Li2ScRhO4 (P2/m)

The starting structure is a calculated one from the Alexandria database (agm004811962).

Method
PBEsol: plane-wave DFT (VASP), gave the structure
HSE06: hybrid DFT (Quantum ESPRESSO), at the PBEsol geometry
SevenNet-l3i5: machine-learned potential, relaxed for itself

Computing times, on virtual CPUs of a shared Intel Xeon server
Method | k-points | One run
PBEsol (VASP) | 5×8×5 | not given
r2SCAN (VASP) | 5×8×5 | not given
TASK (VASP) | 5×8×5 | not given
M06-HF (VASP) | 3×5×3 | not given
HSE06 (Quantum ESPRESSO) | 3×5×3 | 5.3 min on 16 CPUs
HSE06+BSE (VASP) | 6×9×5 | not given
SevenNet-l3i5 | n/a | 1 s on 1 CPU
PBEsol+DMFT (w2dynamics) | 12×8×8 | not given
One run is the wall time to compute the 8-atom cell from scratch, at fixed geometry with those k-points, plus any analysis of its bands, orbitals and charges, which differs between methods. The time of a method with +BSE in its name includes its semilocal bands and screening, but not the run whose gap it borrows. DMFT's k-points and times are for primitive cells, which can have fewer atoms, and one run covers its bands and all the iterations of its loop.

The HSE06 k-mesh misses a band edge, which was reached by a step of 0.28 eV along the PBEsol bands.

Structure
The crystal is monoclinic (P2/m). Its primitive cell in POSCAR format:
Li2ScRhO4
1.0
4.9953 0 -0.0028
0 3.0723 0
-1.6737 0 4.9333
Li O Sc Rh
2 4 1 1
Direct
0 0 0
0.5 0.5 0
0.2402 0 0.7416
0.7598 0 0.2584
0.2742 0.5 0.2646
0.7258 0.5 0.7354
0 0.5 0.5
0.5 0 0.5

Li has 6 O at 2.04 to 2.22 Å; Sc has 6 O at 2.10 to 2.11 Å; Rh has 6 O at 2.06 to 2.08 Å.

Properties
Property | PBEsol | HSE06 | SevenNet-l3i5
Band gap (eV) | 1.28 | 3.15 | n/a
Formation energy (eV/atom) | −2.204 | n/a | −2.095
Volume per atom (Å³) | 9.46 | n/a | 9.94
Bulk modulus (GPa) | 124 | n/a | 110
Harmonic-mean hole mass (m_e) | 1.96 | n/a | n/a

In PBEsol the gap is direct; the valence edge is mainly Rh d and O p. M06-HF typically makes a semiconductor's gap 4.5 eV too wide. The hybrid M06-HF in the program VASP disagrees on the band gap, giving 11.72 eV. Dynamical mean-field theory (PBEsol+DMFT in w2dynamics; U = 4.5 eV and J = 0.67 eV on Rh d; a static U of 8 eV on O p) describes the paramagnet at 600 K. Such results depend on U and J, and a gap is typically 0.6 eV off. The paramagnet is an insulator, whose states are 72% Rh d just below the gap and 67% just above. It has a gap of about 2.5 eV and no large unscreened d moment. Excitons were added by the Bethe-Salpeter equation (HSE06+BSE, in VASP), on r2SCAN bands moved rigidly to the gap of HSE06. In tests, such excitons' binding energies lay 10 to 90% above those of published calculations. The ions are held still. In a polar crystal their screening weakens the real binding, at times severalfold if it is well under 1 eV. In HSE06+BSE, the lowest direct exciton's binding energy is 1.38 eV. The binding energy counts from the smallest direct gap, and that exciton is dark or weak.

Stability
At 0 K, PBEsol finds no imaginary vibration at the zone centre.